Crystal record: TlAlPAs (Pm)

TlAlPAs was modelled from InAlPAs (Pm; itself made from InP by substitution) by replacing In by Tl.

Structure relaxed by PBE in our DFT code. Relaxed separately: the machine-learned potential PET-MAD-S 1.6, r2SCAN (our DFT code) and PBEsol (VASP).

Computing times, on virtual CPUs of a shared Intel Xeon (Granite Rapids) server
Method | k-points | One run
PBE (our DFT code) | 4×6×4 | 77 s on 1 CPU
PBEsol (VASP) | 4×6×4 | not given
r2SCAN (our DFT code) | 4×6×4 | 84 s on 1 CPU
PET-MAD-S 1.6 | n/a | under 1 s on 1 CPU
One run is the wall time to compute the 8-atom cell from scratch, at fixed geometry with those k-points, plus any analysis of its bands, orbitals and charges, which differs between methods.

Spin-orbit coupling is left out of the properties listed below, though the crystal holds Tl. The formation energy's elemental references include orthorhombic P.

The crystal is monoclinic, Pm (No. 6), with a = 6.831 Å, b = 4.158 Å, c = 7.247 Å, β = 90.0°. Its sites are Al 1a (0.490, 0, 0.676), 1b (0.010, 1/2, 0.830); P 1b (0.112, 1/2, 0.144), 1a (0.137, 0, 0.692); As 1a (0.610, 0, 0.357), 1b (0.641, 1/2, 0.806); Tl 1b (0.496, 1/2, 0.153), 1a (0.005, 0, 0.342).

At 0 K, PBE finds no imaginary vibration at the zone centre.

Property | Method and value
Band gap (eV) | PBE gives 0.00, r2SCAN gives 0.41
Formation energy (eV/atom) | PBE gives −0.151, PET-MAD-S 1.6 gives −0.247, r2SCAN gives −0.249, PBEsol gives −0.119
Volume per atom (Å³) | PBE gives 25.73, PET-MAD-S 1.6 gives 25.08, r2SCAN gives 24.96, PBEsol gives 24.74
Bulk modulus (GPa) | PBE gives 56, PET-MAD-S 1.6 gives 63, r2SCAN gives 65
Harmonic-mean electron mass (m_e) | r2SCAN gives 0.077
Harmonic-mean hole mass (m_e) | r2SCAN gives 0.11
Shear modulus (GPa) | PET-MAD-S 1.6 gives 31, r2SCAN gives 34
Debye temperature from elasticity (K) | PET-MAD-S 1.6 gives 269, r2SCAN gives 280

It has no band gap in PBE.